Computed properties of AlIn2GaPSb3 (Pm)

AlIn2GaPSb3 was built from In3GaPSb3 (Amm2; itself made from InSb by substitution) by replacing 33.3% of the In by Al in an ordered pattern.

Structure relaxed by r2SCAN in our DFT code. Relaxed separately: PBEsol (our DFT code) and the hybrid HISS+SOC (our DFT code).

Computing times, on virtual CPUs of a shared AMD EPYC server
Method | k-points | One run
r2SCAN (our DFT code) | 9×6×6 | 2.8 min on 1 CPU
PBEsol (our DFT code) | 9×6×6 | 2.3 min on 1 CPU
SCAN+rVV10 (VASP) | 9×6×6 | not given
r2SCAN+D3(BJ) (our DFT code) | 9×6×6 | 1.9 min on 1 CPU
HISS+SOC (our DFT code) | 9×6×6 | 6.6 min on 16 CPUs
HSE06 (our DFT code) | 9×6×6 | 69 s on 12 CPUs
One run is the wall time to compute the 8-atom cell from scratch, at fixed geometry with those k-points, plus any analysis of its bands, orbitals and charges, which differs between methods.

The formation energy's elemental references include orthorhombic P. The hardness isn't simulated, but is estimated as 0.151 times the shear modulus, by Teter's empirical rule. In tests on known covalent crystals, that was typically within 20% of the measured hardness, and at times 50% off. It leaves out the hardening of real samples by alloying, dopants and other defects. HISS+SOC tends to make a metal's bands too wide and its moments too large, so a GGA is often nearer to measurement. HISS is a doubly range-separated hybrid on PBE, with exact exchange only at middle range. The density of states is a broadened average over interpolated bands, and can be 20% or more from the value at the Fermi level itself.

Property | Method and value
Formation energy (eV/atom) | r2SCAN gives −0.205, PBEsol gives −0.067
Volume per atom (Å³) | r2SCAN gives 29.76, PBEsol gives 29.33, HISS+SOC gives 29.14
Bulk modulus (GPa) | PBEsol gives 50
Vickers hardness estimate (GPa) | PBEsol gives 3.5
Density of states within 0.4 eV of E_F (states/eV per atom) | r2SCAN gives 0.09, PBEsol gives 0.12
Shear modulus (GPa) | PBEsol gives 23

It has no band gap in r2SCAN.

At 0 K, r2SCAN finds no imaginary vibration at the zone centre. Its r2SCAN energy of mixing from In3GaPSb3 and Al3GaPSb3 in the Amm2 structure is +17 meV/atom.

Monoclinic, Pm (No. 6), with a = 7.558 Å, b = 4.376 Å, c = 7.628 Å, β = 109.3°
P 1a (0.371, 0, 0.612)
Ga 1b (0.488, 1/2, 0.510)
Al 1a (0.026, 0, 0.511)
In 1b (0.996, 1/2, 0.997), 1a (0.490, 0, 0.975)
Sb 1b (0.380, 1/2, 0.139), 1a (0.877, 0, 0.144), 1b (0.872, 1/2, 0.612)